Relaxed structures: Fe4IrNiSi2

In Fe4IrNiSi2, every Ni atom was replaced by Mn, Co, Rh or Pd. Each began in the structure of Fe4IrNiSi2, and the atoms and the lattice relaxed within its symmetry.

Fe4IrNiSi2 (P-4m2), spin-polarized, relaxed in LDA:
{"group": "P-4m2", "cell": {"a": 3.99, "c": 5.511}, "sites": [["Fe", "1a", 0, 0, 0], ["Fe", "1c", 0.5, 0.5, 0.5], ["Fe", "2g", 0, 0.5, 0.2346], ["Ir", "1d", 0, 0, 0.5], ["Ni", "1b", 0.5, 0.5, 0], ["Si", "2g", 0, 0.5, 0.7617]]}

Fe4IrNiSi2 (P-4m2), spin-polarized, relaxed in r2SCAN:
{"group": "P-4m2", "cell": {"a": 4.033, "c": 5.75}, "sites": [["Fe", "1a", 0, 0, 0], ["Fe", "1c", 0.5, 0.5, 0.5], ["Fe", "2g", 0, 0.5, 0.2397], ["Ir", "1d", 0, 0, 0.5], ["Ni", "1b", 0.5, 0.5, 0], ["Si", "2g", 0, 0.5, 0.7587]]}

Fe4IrMnSi2 (P-4m2), spin-polarized, relaxed in LDA (doubtful):
{"group": "P-4m2", "cell": {"a": 3.936, "c": 5.616}, "sites": [["Fe", "1a", 0, 0, 0], ["Fe", "1c", 0.5, 0.5, 0.5], ["Fe", "2g", 0, 0.5, 0.2263], ["Ir", "1d", 0, 0, 0.5], ["Mn", "1b", 0.5, 0.5, 0], ["Si", "2g", 0, 0.5, 0.7546]]}

Fe4IrMnSi2 (P-4m2), spin-polarized, relaxed in r2SCAN (doubtful):
{"group": "P-4m2", "cell": {"a": 4.093, "c": 5.644}, "sites": [["Fe", "1a", 0, 0, 0], ["Fe", "1c", 0.5, 0.5, 0.5], ["Fe", "2g", 0, 0.5, 0.2375], ["Ir", "1d", 0, 0, 0.5], ["Mn", "1b", 0.5, 0.5, 0], ["Si", "2g", 0, 0.5, 0.7531]]}

Fe4IrCoSi2 (P-4m2), spin-polarized, relaxed in LDA (doubtful):
{"group": "P-4m2", "cell": {"a": 3.95, "c": 5.594}, "sites": [["Co", "1b", 0.5, 0.5, 0], ["Fe", "1a", 0, 0, 0], ["Fe", "1c", 0.5, 0.5, 0.5], ["Fe", "2g", 0, 0.5, 0.2313], ["Ir", "1d", 0, 0, 0.5], ["Si", "2g", 0, 0.5, 0.7589]]}

Fe4IrRhSi2 (P-4m2), spin-polarized, relaxed in LDA (doubtful):
{"group": "P-4m2", "cell": {"a": 4.022, "c": 5.674}, "sites": [["Fe", "1a", 0, 0, 0], ["Fe", "1c", 0.5, 0.5, 0.5], ["Fe", "2g", 0, 0.5, 0.2485], ["Ir", "1d", 0, 0, 0.5], ["Rh", "1b", 0.5, 0.5, 0], ["Si", "2g", 0, 0.5, 0.7527]]}

Fe4IrPdSi2 (P-4m2), spin-polarized, relaxed in LDA (doubtful: it relaxed to a cell whose proportions differ from the given one's by over 8%):
{"group": "P-4m2", "cell": {"a": 3.869, "c": 6.217}, "sites": [["Fe", "1a", 0, 0, 0], ["Fe", "1c", 0.5, 0.5, 0.5], ["Fe", "2g", 0, 0.5, 0.2537], ["Ir", "1d", 0, 0, 0.5], ["Pd", "1b", 0.5, 0.5, 0], ["Si", "2g", 0, 0.5, 0.7472]]}

Fe4IrPdSi2 (P-4m2), spin-polarized, relaxed in r2SCAN (doubtful):
{"group": "P-4m2", "cell": {"a": 4.121, "c": 5.829}, "sites": [["Fe", "1a", 0, 0, 0], ["Fe", "1c", 0.5, 0.5, 0.5], ["Fe", "2g", 0, 0.5, 0.2522], ["Ir", "1d", 0, 0, 0.5], ["Pd", "1b", 0.5, 0.5, 0], ["Si", "2g", 0, 0.5, 0.7463]]}
